Computed properties of NbGeO4 (Cmmm)

NbGeO4 was built from ZrTiO4 (Cmmm; itself made from TiO2 by substitution) by replacing Zr by Nb, then replacing Ti by Ge.

How was it computed?
The geometry is from PBE (420 eV cutoff) under symmetry constraints. Values from the machine-learned potential MACE-MPA-0 and r2SCAN follow a separate relaxation.

Computing times, on virtual CPUs of a shared Intel Xeon (Granite Rapids) server
Method | k-points | One run
PBE | 7×7×12 | 41 s on 1 CPU
r2SCAN | 7×7×12 | 19 s on 1 CPU
MACE-MPA-0 | n/a | 1.1 s on 1 CPU
One run is the wall time to compute the 6-atom cell from scratch, at fixed geometry with those k-points, plus any analysis of its bands, orbitals and charges, which differs between methods.

A machine-learned potential finds that this structure, once disturbed, distorts and gains at least 6 meV per atom. The density of states is a broadened average over interpolated bands, and can be 20% or more from the value at the Fermi level itself.

Where are the atoms?
{"space_group": "Cmmm (No. 65)", "abc_angstrom": [6.611, 6.725, 2.938], "angles": [90, 90, 90], "sites": [["O", "4j", 0, 0.2846, 0.5], ["O", "4g", 0.1927, 0, 0], ["Ge", "2d", 0, 0, 0.5], ["Nb", "2b", 0, 0.5, 0]]}

What does the calculation predict?
Property | Method and value
Formation energy (eV/atom) | PBE gives −2.062, MACE-MPA-0 gives −2.161, r2SCAN gives −2.289
Volume per atom (Å³) | PBE gives 10.89, MACE-MPA-0 gives 11.14, r2SCAN gives 10.53
Bulk modulus (GPa) | PBE gives 208, MACE-MPA-0 gives 190
Density of states at E_F (states/eV per atom) | PBE gives 0.25, r2SCAN gives 0.22
Shear modulus (GPa) | PBE gives 118, MACE-MPA-0 gives 93
Debye temperature from elasticity (K) | PBE gives 671, MACE-MPA-0 gives 601

It has no band gap in PBE, and the states at the Fermi level are mainly Nb d and O p.

What is known of its stability?
At 0 K, PBE finds no imaginary vibration at the zone centre, though MACE-MPA-0 finds it unstable, with imaginary vibration in a supercell of 48 atoms (down to 93i cm⁻¹).